Relaxed structures: NiZnSn2

Films of NiZnSn2 with (11-20) faces were cut to different thicknesses. Each has the bulk's composition, and bare surfaces. The in-plane lattice was held at the bulk's, and all atoms relaxed.

The (11-20) surface of NiZnSn2 (P-3m1), 4.2 Å film, relaxed in PBEsol (VASP):
8
Lattice="4.9783 0 0 0 7.2121 0 0 0 15.0813" pbc="T T F"
Sn 3.488 1.312 6.379
Sn 1.49 5.9 6.379
Zn 0 3.606 6.696
Ni 2.489 3.606 6.808
Ni 2.489 0 8.274
Zn 0 0 8.386
Sn 1.49 2.294 8.702
Sn 3.488 4.918 8.702

The (11-20) surface of NiZnSn2 (P-3m1), 6.2 Å film, relaxed in PBEsol (VASP):
12
Lattice="4.9783 0 0 0 7.2121 0 0 0 17.1627" pbc="T T F"
Sn 3.411 1.202 6.433
Sn 1.568 6.01 6.433
Zn 0 3.606 6.514
Ni 2.489 3.606 6.656
Zn 0 0 8.581
Ni 2.489 0 8.581
Sn 1.415 2.335 8.581
Sn 3.563 4.877 8.581
Ni 2.489 3.606 10.507
Zn 0 3.606 10.649
Sn 3.411 1.202 10.729
Sn 1.568 6.01 10.729

The (11-20) surface of NiZnSn2 (P-3m1), 8.3 Å film, relaxed in PBEsol (VASP):
16
Lattice="4.9783 0 0 0 7.2121 0 0 0 19.244" pbc="T T F"
Sn 3.441 1.209 6.43
Sn 1.537 6.003 6.43
Zn 0 3.606 6.508
Ni 2.489 3.606 6.625
Zn 0 0 8.458
Ni 2.489 0 8.605
Sn 1.431 2.38 8.599
Sn 3.548 4.832 8.599
Sn 3.548 1.226 10.645
Ni 2.489 3.606 10.64
Sn 1.431 5.986 10.645
Zn 0 3.606 10.786
Ni 2.489 0 12.619
Zn 0 0 12.736
Sn 1.537 2.397 12.814
Sn 3.441 4.815 12.814
